Relaxed structures: TlGaSe2

In TlGaSe2, every Tl atom was replaced by Na, Ag, Au or Hg. Each began in the structure of TlGaSe2, and the atoms and the lattice relaxed within its symmetry.

NaGaSe2 (I4/mcm), relaxed in PBE (VASP):
{"group": "I4/mcm", "cell": {"a": 7.69, "c": 6.45}, "sites": [["Ga", "4b", 0, 0.5, 0.25], ["Na", "4a", 0, 0, 0.25], ["Se", "8h", 0.1711, 0.3289, 0.5]]}

AuGaSe2 (I-42m), unstable to distortion according to a learned potential, relaxed in PBE (VASP):
{"group": "I-42m", "cell": {"a": 7.258, "c": 10.236}, "sites": [["Au", "4c", 0, 0.5, 0], ["Ga", "2a", 0, 0, 0], ["Ga", "2b", 0, 0, 0.5], ["Se", "8i", 0.2422, 0.2422, 0.9592]]}

AuGaSe2 (I222), held on the lattice of TlGaSe2, relaxed in PBE (VASP):
{"group": "I222", "cell": {"a": 6.8, "b": 7.914, "c": 8.198}, "sites": [["Au", "2a", 0, 0, 0], ["Au", "2d", 0, 0.5, 0], ["Ga", "2b", 0, 0.5, 0.5], ["Ga", "2c", 0, 0, 0.5], ["Se", "8k", 0.2383, 0.0928, 0.2919]]}
